Sr2CoVO6 (P4/mmm)

This crystal was modelled from Sr2FeVO6 (P4/mmm; itself made from SrFeO3 by substitution) by replacing Fe by Co.

How was it computed?
We optimised the atoms and lattice with plane-wave PBEsol in VASP, keeping the symmetry. For comparison we relaxed it with the machine-learned potential PET-OMat-S.

Computing times, on virtual CPUs of a shared server
Method | k-points | One run
PBEsol (VASP) | 8×8×4 | 4.1 min on 2 CPUs
PET-OMat-S | n/a | under 1 s on 1 CPU
One run is the wall time to compute the 10-atom cell from scratch, at fixed geometry with those k-points, plus any analysis of its bands, orbitals and charges, which differs between methods.

A machine-learned potential finds that this structure, once disturbed, distorts and gains at least 29 meV per atom. The density of states is a broadened average over interpolated bands, and can be 20% or more from the value at the Fermi level itself. PBEsol often misses the gap of magnetic compounds like this one. Bulk Sr2CoVO6 was computed with parallel spins. At its relaxed geometry under PBEsol, one antiparallel start ends about 220 meV per magnetic atom higher, and no other order was tried.

Where are the atoms?
The crystal is tetragonal (P4/mmm). Its primitive cell in POSCAR format:
Sr2CoVO6
1.0
3.8083 0 0
0 3.8083 0
0 0 7.5443
O V Co Sr
6 1 1 2
Direct
0 0.5 0
0.5 0 0
0.5 0.5 0.7433
0 0.5 0.5
0.5 0 0.5
0.5 0.5 0.2567
0.5 0.5 0.5
0.5 0.5 0
0 0 0.7621
0 0 0.2379

What does the calculation predict?
Formation energy (eV/atom): PBEsol gives −2.419
Spin moment per atom (μB): PBEsol gives 0.19
Volume per atom (Å³): PBEsol gives 10.94, PET-OMat-S gives 11.83
Bulk modulus (GPa): PET-OMat-S gives 123
Density of states at E_F (states/eV per atom): PBEsol gives 0.41

It has no band gap in PBEsol, and the states at the Fermi level are mainly Co d and O p.

What is known of its stability?
At 0 K, PET-OMat-S finds it unstable, with imaginary vibration at the zone centre (down to 297i cm⁻¹).